Relaxed structures: MnNi2Zn

Films of MnNi2Zn with (100) faces were cut to different thicknesses. Each has the bulk's composition, and bare surfaces. Indices refer to the conventional cell of the ordered crystal (I4/mmm). On the tetragonal axes of the simpler crystal in which Mn and Zn aren't told apart, (100) is of the type {110}. The in-plane lattice was held at the bulk's, and all atoms relaxed.

The (100) surface of MnNi2Zn (I4/mmm), 3.7 Å film, spin-polarized, relaxed in PBEsol:
8
Lattice="6.5495 0 0 0 3.7385 0 0 0 14.8692" pbc="T T F"
Zn 0 1.869 6.378
Mn 3.275 1.869 6.378
Ni 1.601 0 6.671
Ni 4.949 0 6.671
Ni 1.674 1.869 8.198
Ni 4.876 1.869 8.198
Mn 0 0 8.491
Zn 3.275 0 8.491

The (100) surface of MnNi2Zn (I4/mmm), 5.6 Å film, spin-polarized, relaxed in PBEsol:
12
Lattice="6.5495 0 0 0 3.7385 0 0 0 16.7383" pbc="T T F"
Zn 0 1.869 6.409
Mn 3.275 1.869 6.46
Ni 1.598 0 6.615
Ni 4.951 0 6.615
Mn 0 0 8.369
Zn 3.275 0 8.369
Ni 1.623 1.869 8.369
Ni 4.926 1.869 8.369
Ni 1.598 0 10.123
Ni 4.951 0 10.123
Zn 0 1.869 10.33
Mn 3.275 1.869 10.278

The (100) surface of MnNi2Zn (I4/mmm), 7.5 Å film, spin-polarized, relaxed in PBEsol:
16
Lattice="6.5495 0 0 0 3.7385 0 0 0 18.6075" pbc="T T F"
Zn 0 1.869 6.401
Mn 3.275 1.869 6.461
Ni 1.596 0 6.631
Ni 4.954 0 6.631
Mn 0 0 8.381
Zn 3.275 0 8.38
Ni 1.625 1.869 8.357
Ni 4.925 1.869 8.357
Zn 0 1.869 10.227
Mn 3.275 1.869 10.227
Ni 1.65 0 10.251
Ni 4.899 0 10.251
Ni 1.679 1.869 11.977
Ni 4.87 1.869 11.977
Mn 0 0 12.146
Zn 3.275 0 12.206
